Relaxed structures: TiPtCuAl

In TiPtCuAl, every Ti atom was replaced by Nb or Ta. Each began in the structure of TiPtCuAl, and the atoms and the lattice relaxed within its symmetry.

TiPtCuAl (F-43m), relaxed in LDA (GPAW):
{"group": "F-43m", "cell": {"a": 6.037}, "sites": [["Al", "4a", 0, 0, 0], ["Cu", "4c", 0.25, 0.25, 0.25], ["Pt", "4d", 0.25, 0.25, 0.75], ["Ti", "4b", 0, 0, 0.5]]}

NbPtCuAl (F-43m), unstable to distortion according to a learned potential, relaxed in PBEsol (VASP):
{"group": "F-43m", "cell": {"a": 6.188}, "sites": [["Al", "4a", 0, 0, 0], ["Cu", "4c", 0.25, 0.25, 0.25], ["Nb", "4b", 0, 0, 0.5], ["Pt", "4d", 0.25, 0.25, 0.75]]}

NbPtCuAl (F-43m), unstable to distortion according to a learned potential, relaxed in LDA (GPAW):
{"group": "F-43m", "cell": {"a": 6.137}, "sites": [["Al", "4a", 0, 0, 0], ["Cu", "4c", 0.25, 0.25, 0.25], ["Nb", "4b", 0, 0, 0.5], ["Pt", "4d", 0.25, 0.25, 0.75]]}

TaPtCuAl (F-43m), unstable to distortion according to a learned potential, relaxed in PBEsol (VASP):
{"group": "F-43m", "cell": {"a": 6.187}, "sites": [["Al", "4a", 0, 0, 0], ["Cu", "4c", 0.25, 0.25, 0.25], ["Pt", "4d", 0.25, 0.25, 0.75], ["Ta", "4b", 0, 0, 0.5]]}

TaPtCuAl (F-43m), unstable to distortion according to a learned potential, relaxed in LDA (GPAW):
{"group": "F-43m", "cell": {"a": 6.138}, "sites": [["Al", "4a", 0, 0, 0], ["Cu", "4c", 0.25, 0.25, 0.25], ["Pt", "4d", 0.25, 0.25, 0.75], ["Ta", "4b", 0, 0, 0.5]]}
